Relaxed structures: WMoTe4

In a sheet of WMoTe4, a fraction x of the Te atoms was replaced by S. Every composition used one cell of 6 atoms with 4 of these sites, and the atoms and the in-plane lattice relaxed.

A sheet of WMoTe3S, relaxed in PBE (Quantum ESPRESSO):
6
Lattice="3.47 0 0 0 5.9893 0 0 0 16.5118" pbc="T T F"
Te 1.735 0.487 6.396
Te 0 3.502 6.525
W 1.735 2.419 8.343
Mo 0 5.564 8.32
S 1.735 0.494 9.772
Te 0 3.513 10.179

A sheet of WMoTe2S2, relaxed in PBE (Quantum ESPRESSO):
6
Lattice="3.3668 0 0 0 5.7579 0 0 0 16.3887" pbc="T T F"
Te 1.683 0.472 6.234
S 0 3.358 6.747
W 1.683 2.395 8.194
Mo 0 5.285 8.195
S 1.683 0.486 9.644
Te 0 3.365 10.151

A sheet of WMoTeS3, relaxed in PBE (Quantum ESPRESSO):
6
Lattice="3.2822 0 0 0 5.6373 0 0 0 16.2656" pbc="T T F"
S 1.641 0.462 6.499
S 0 3.29 6.568
W 1.641 2.308 8.051
Mo 0 5.208 8.067
S 1.641 0.473 9.595
Te 0 3.299 10.016
